Relaxed structures: Cr2Cl5

In Cr2Cl5, every Cl atom was replaced by F or Br. Each began in the structure of Cr2Cl5, and the atoms and the lattice relaxed within its symmetry.

Cr2F5 (C2/c), spin-polarized, relaxed in PBE:
{"group": "C2/c", "cell": {"a": 8.121, "b": 7.516, "c": 7.211, "beta": 121.37}, "sites": [["Cr", "4c", 0.25, 0.25, 0], ["Cr", "4d", 0.25, 0.25, 0.5], ["F", "4e", 0, 0.3133, 0.75], ["F", "8f", 0.1396, 0.2741, 0.1831], ["F", "8f", 0.1831, 0.0022, 0.9601]]}
